Relaxed structures: Pd2SeTe

Biaxial strain was applied to Pd2SeTe in the (11-20) plane. Positive strain is tensile. The atoms and the rest of the lattice relaxed, so that the only stress is the imposed one.

Pd2SeTe (P-6m2), relaxed in PBE (VASP):
{"group": "P-6m2", "cell": {"a": 4.061, "c": 5.725}, "sites": [["Pd", "2i", "2/3", "1/3", 0.2461], ["Se", "1a", 0, 0, 0], ["Te", "1d", "1/3", "2/3", 0.5]]}

Pd2SeTe (P-6m2), -1% biaxial strain in the (11-20) plane, relaxed in PBE (VASP):
{"group": "Amm2", "cell": {"a": 5.668, "b": 4.122, "c": 6.963}, "sites": [["Pd", "4c", 0.2464, 0, 0.6673], ["Se", "2a", 0, 0, 0.0002], ["Te", "2b", 0.5, 0, 0.3319]]}

Pd2SeTe (P-6m2), +1% biaxial strain in the (11-20) plane, relaxed in PBE (VASP):
{"group": "Amm2", "cell": {"a": 5.782, "b": 4.0, "c": 7.104}, "sites": [["Pd", "4c", 0.2459, 0, 0.334], ["Se", "2a", 0, 0, 0.9998], ["Te", "2b", 0.5, 0, 0.6656]]}

Pd2SeTe (P-6m2), +2% biaxial strain in the (11-20) plane, relaxed in PBE (VASP):
{"group": "Amm2", "cell": {"a": 5.839, "b": 3.941, "c": 7.174}, "sites": [["Pd", "4c", 0.2457, 0, 0.3347], ["Se", "2a", 0, 0, 0.9992], ["Te", "2b", 0.5, 0, 0.6648]]}

Pd2SeTe (P-6m2), +2% biaxial strain in the (11-20) plane, other dimensions held, relaxed in PBE (VASP):
{"group": "Amm2", "cell": {"a": 5.839, "b": 4.061, "c": 7.174}, "sites": [["Pd", "4c", 0.2464, 0, 0.3341], ["Se", "2a", 0, 0, 0.9988], ["Te", "2b", 0.5, 0, 0.6664]]}
